Relaxed structures: AgAlTe2

In AgAlTe2, a fraction x of the Al atoms was replaced by Ga. Every composition used one cell of 8 atoms with 2 of these sites, and the atoms and the lattice relaxed.

AgAlTe2 (I-42d), relaxed in PW91 (SIESTA):
{"group": "I-42d", "cell": {"a": 6.446, "c": 12.238}, "sites": [["Ag", "4a", 0, 0, 0], ["Al", "4b", 0, 0, 0.5], ["Te", "8d", 0.2293, 0.75, 0.625]]}

Ag2AlGaTe4 (I-4), relaxed in PW91 (SIESTA):
{"group": "I-4", "cell": {"a": 6.448, "c": 12.306}, "sites": [["Ag", "2a", 0, 0, 0], ["Ag", "2c", 0, 0.5, 0.25], ["Al", "2d", 0, 0.5, 0.75], ["Ga", "2b", 0, 0, 0.5], ["Te", "8g", 0.2315, 0.7487, 0.6259]]}

AgGaTe2 (I-42d), relaxed in PW91 (SIESTA):
{"group": "I-42d", "cell": {"a": 6.446, "c": 12.379}, "sites": [["Ag", "4a", 0, 0, 0], ["Ga", "4b", 0, 0, 0.5], ["Te", "8d", 0.2335, 0.75, 0.625]]}
